Mn3Co5 (Im-3m)

Mn3Co5 was modelled from Mn3Fe5 (Im-3m; itself made from Fe5Co3 by substitution) by replacing Fe by Co.

Method
PBEsol: plane-wave DFT (Quantum ESPRESSO), gave the structure
PET-OMat-S: machine-learned potential, relaxed for itself
PBE: plane-wave DFT (VASP), relaxed for itself

Computing times, on virtual CPUs of a shared server
Method | k-points | One run
PBEsol (Quantum ESPRESSO) | 9×9×9 | 2.7 min on 8 CPUs
PBE (VASP) | 9×9×9 | not given
PET-OMat-S | n/a | under 1 s on 1 CPU
One run is the wall time to compute the 8-atom cell from scratch, at fixed geometry with those k-points, plus any analysis of its bands, orbitals and charges, which differs between methods.

The density of states is a broadened average over interpolated bands, and can be 20% or more from the value at the Fermi level itself. The formation energy's elemental references include antiferromagnetic fcc Mn. The spins were started parallel, and another order may lie lower.

Properties
Property | Method and value
Formation energy (eV/atom) | PBEsol gives 0.064, PET-OMat-S gives −0.008, PBE gives 0.003
Spin moment per atom (μB) | PBEsol gives 2.10, PBE gives 2.13
Volume per atom (Å³) | PBEsol gives 11.05, PET-OMat-S gives 11.62, PBE gives 11.60
Bulk modulus (GPa) | PET-OMat-S gives 154
Density of states at E_F (states/eV per atom) | PBEsol gives 1.06, PBE gives 0.99

It has no band gap in PBEsol, and the states at the Fermi level are mainly Co d and Mn d. In GPAW, PBEsol gives a density of states at E_F of 1.18 states/eV per atom.

Stability
At 0 K, PET-OMat-S finds no imaginary vibration in a supercell of 64 atoms. In PBEsol it is unstable against its elements.

Structure
data_Mn3Co5
_symmetry_space_group_name_H-M 'Im-3m'
_symmetry_Int_Tables_number 229
_cell_length_a 5.613
_cell_length_b 5.613
_cell_length_c 5.613
_cell_angle_alpha 90
_cell_angle_beta 90
_cell_angle_gamma 90
loop_
_atom_site_label
_atom_site_fract_x
_atom_site_fract_y
_atom_site_fract_z
Mn1 0 0 0.5
Co1 0 0 0
Co2 0.25 0.25 0.25